Crystal record: PbCdI4 (P2/m)

The starting structure is that of PbI2 (P-3m1), with half of the Pb replaced by Cd in one ordered arrangement.

How was it computed?
PBE+D3(BJ): plane-wave DFT (GPAW), gave the structure
HSE06: hybrid DFT (VASP), at the PBE+D3(BJ) geometry
MACE-MPA-0+D3(BJ): machine-learned potential, relaxed for itself

Computing times, on virtual CPUs of a shared server
Method | k-points | One run
PBE+D3(BJ) (GPAW) | 4×6×3 | 89 s on 2 CPUs
MS2 (VASP) | 4×6×3 | not given
HSE06 (VASP) | 2×3×2 | not given
MACE-MPA-0+D3(BJ) | n/a | under 1 s on 1 CPU
One run is the wall time to compute the 6-atom cell from scratch, at fixed geometry with those k-points, plus any analysis of its bands, orbitals and charges, which differs between methods.

The HSE06 k-mesh misses a band edge, which was reached by a step of 0.32 eV along the PBE+D3(BJ) bands. Spin-orbit coupling is left out of the properties listed below, though the crystal holds I and Pb. The formation energy's elemental references include the I2 molecule. In PBE+D3(BJ), the conduction edge lies off the points of symmetry and was only roughly located, which at times puts the electron mass 10% or more off.

Where are the atoms?
Monoclinic, P2/m (No. 10), with a = 6.876 Å, b = 4.358 Å, c = 7.736 Å, β = 90.6°
Cd 1f (0, 1/2, 1/2)
I 2n (0.729, 1/2, 0.186), 2m (0.252, 0, 0.352)
Pb 1a (0, 0, 0)

Cd has 6 I at 3.02 to 3.05 Å; Pb has 6 I at 3.21 to 3.22 Å.

What does the calculation predict?
Property | PBE+D3(BJ) | HSE06 | MACE-MPA-0+D3(BJ)
Band gap (eV) | 2.04 | 2.93 | n/a
Formation energy (eV/atom) | −0.899 | n/a | −0.925
Volume per atom (Å³) | 38.63 | n/a | 38.47
Bulk modulus (GPa) | 15 | n/a | 14
Harmonic-mean electron mass (m_e) | 0.514 | n/a | n/a
Shear modulus (GPa) | 8 | n/a | 7

In PBE+D3(BJ) the gap is indirect; the valence edge is mainly I p; the conduction edge is mainly Cd s and I p.

What is known of its stability?
At 0 K, PBE+D3(BJ) finds no imaginary vibration at the zone centre.